Relaxed structures: CdZnTe2

In CdZnTe2, one Cd atom in 9 was replaced by Tl or Bi. All runs used one cell of 36 atoms, in which the atoms and the lattice relaxed.

Tl substituting for Cd in CdZnTe2 (P3m1), 1 in 9, spin-polarized, relaxed in PBE (VASP):
{"group": "R3m", "cell": {"a": 13.581, "c": 22.518}, "sites": [["Cd", "3a", 0, 0, 0.165], ["Cd", "3a", 0, 0, 0.4977], ["Cd", "18c", 0.0006, 0.3324, 0.1642], ["Te", "3a", 0, 0, 0.0375], ["Te", "3a", 0, 0, 0.3703], ["Te", "3a", 0, 0, 0.6953], ["Te", "9b", 0.2171, 0.4341, 0.55], ["Te", "9b", 0.2221, 0.4442, 0.2125], ["Te", "9b", 0.2222, 0.4443, 0.8804], ["Te", "18c", 0.0004, 0.3343, 0.0373], ["Tl", "3a", 0, 0, 0.8305], ["Zn", "9b", 0.2211, 0.4421, 0.3318], ["Zn", "9b", 0.2216, 0.4432, 0.6692], ["Zn", "9b", 0.2218, 0.1109, 0.3335]]}

Bi substituting for Cd in CdZnTe2 (P3m1), 1 in 9, spin-polarized, relaxed in PBE (VASP):
{"group": "R3m", "cell": {"a": 13.592, "c": 22.609}, "sites": [["Bi", "3a", 0, 0, 0.8271], ["Cd", "3a", 0, 0, 0.1659], ["Cd", "3a", 0, 0, 0.4968], ["Cd", "18c", 0, 0.3319, 0.1637], ["Te", "3a", 0, 0, 0.0388], ["Te", "3a", 0, 0, 0.3697], ["Te", "3a", 0, 0, 0.6902], ["Te", "9b", 0.2171, 0.4342, 0.552], ["Te", "9b", 0.2218, 0.4436, 0.8807], ["Te", "9b", 0.2219, 0.4438, 0.2116], ["Te", "18c", 0.0003, 0.335, 0.0373], ["Zn", "9b", 0.2203, 0.4407, 0.3306], ["Zn", "9b", 0.2216, 0.4431, 0.6723], ["Zn", "9b", 0.222, 0.111, 0.334]]}
